Relaxed structures: Sn

Films of Sn with (111) faces were cut to different thicknesses. Hydrogen caps every broken bond. The in-plane lattice was held at the bulk's, and all atoms relaxed.

The (111) surface of Sn (Fd-3m), 3.8 Å film, hydrogen-capped, relaxed in r2SCAN (VASP):
4
Lattice="4.6419 0 0 -2.3209 4.02 0 0 0 17.4439" pbc="T T F"
H 2.321 1.34 6.584
Sn 2.321 1.34 8.305
Sn 0 0 9.139
H 0 0 10.86

The (111) surface of Sn (Fd-3m), 3.8 Å film, hydrogen-capped, relaxed in optB88-vdW (SIESTA):
4
Lattice="4.7263 0 0 -2.3632 4.0931 0 0 0 17.4439" pbc="T T F"
H 2.363 1.364 6.549
Sn 2.363 1.364 8.305
Sn 0 0 9.139
H 0 0 10.895

The (111) surface of Sn (Fd-3m), 7.6 Å film, hydrogen-capped, relaxed in r2SCAN (VASP):
6
Lattice="4.6419 0 0 -2.3209 4.02 0 0 0 21.2195" pbc="T T F"
H 2.321 1.34 6.579
Sn 2.321 1.34 8.306
Sn 0 0 9.201
Sn 0 0 12.019
Sn 0 2.68 12.914
H 0 2.68 14.641

The (111) surface of Sn (Fd-3m), 7.6 Å film, hydrogen-capped, relaxed in PBEsol (VASP):
6
Lattice="4.6225 0 0 -2.3112 4.0032 0 0 0 21.2195" pbc="T T F"
H 2.311 1.334 6.583
Sn 2.311 1.334 8.316
Sn 0 0 9.207
Sn 0 0 12.012
Sn 0 2.669 12.903
H 0 2.669 14.636

The (111) surface of Sn (Fd-3m), 7.6 Å film, hydrogen-capped, relaxed in optB88-vdW (SIESTA):
6
Lattice="4.7263 0 0 -2.3632 4.0931 0 0 0 21.2195" pbc="T T F"
H 2.363 1.364 6.51
Sn 2.363 1.364 8.274
Sn 0 0 9.179
Sn 0 0 12.04
Sn 0 2.729 12.946
H 0 2.729 14.709

The (111) surface of Sn (Fd-3m), 11.3 Å film, hydrogen-capped, relaxed in r2SCAN (VASP):
8
Lattice="4.6419 0 0 -2.3209 4.02 0 0 0 24.9951" pbc="T T F"
H 2.321 1.34 6.573
Sn 2.321 1.34 8.301
Sn 0 0 9.198
Sn 0 0 12.025
Sn 0 2.68 12.97
Sn 0 2.68 15.797
Sn 2.321 1.34 16.694
H 2.321 1.34 18.422

The (111) surface of Sn (Fd-3m), 11.3 Å film, hydrogen-capped, relaxed in optB88-vdW (SIESTA):
8
Lattice="4.7263 0 0 -2.3632 4.0931 0 0 0 24.9951" pbc="T T F"
H 2.363 1.364 6.47
Sn 2.363 1.364 8.236
Sn 0 0 9.144
Sn 0 0 12.017
Sn 0 2.729 12.978
Sn 0 2.729 15.851
Sn 2.363 1.364 16.76
H 2.363 1.364 18.525

The (111) surface of Sn (Fd-3m), 15.1 Å film, hydrogen-capped, relaxed in r2SCAN (VASP):
10
Lattice="4.6419 0 0 -2.3209 4.02 0 0 0 28.7707" pbc="T T F"
H 2.321 1.34 6.565
Sn 2.321 1.34 8.293
Sn 0 0 9.19
Sn 0 0 12.02
Sn 0 2.68 12.966
Sn 0 2.68 15.805
Sn 2.321 1.34 16.751
Sn 2.321 1.34 19.58
Sn 0 0 20.478
H 0 0 22.206

The (111) surface of Sn (Fd-3m), 15.1 Å film, hydrogen-capped, relaxed in WC (Quantum ESPRESSO):
10
Lattice="4.6143 0 0 -2.3071 3.9961 0 0 0 28.7707" pbc="T T F"
H 2.307 1.332 6.603
Sn 2.307 1.332 8.336
Sn 0 0 9.228
Sn 0 0 12.038
Sn 0 2.664 12.976
Sn 0 2.664 15.794
Sn 2.307 1.332 16.732
Sn 2.307 1.332 19.542
Sn 0 0 20.435
H 0 0 22.168

The (111) surface of Sn (Fd-3m), 15.1 Å film, hydrogen-capped, relaxed in optB88-vdW (SIESTA):
10
Lattice="4.7263 0 0 -2.3632 4.0931 0 0 0 28.7707" pbc="T T F"
H 2.363 1.364 6.435
Sn 2.363 1.364 8.201
Sn 0 0 9.109
Sn 0 0 11.984
Sn 0 2.729 12.944
Sn 0 2.729 15.827
Sn 2.363 1.364 16.787
Sn 2.363 1.364 19.661
Sn 0 0 20.57
H 0 0 22.336
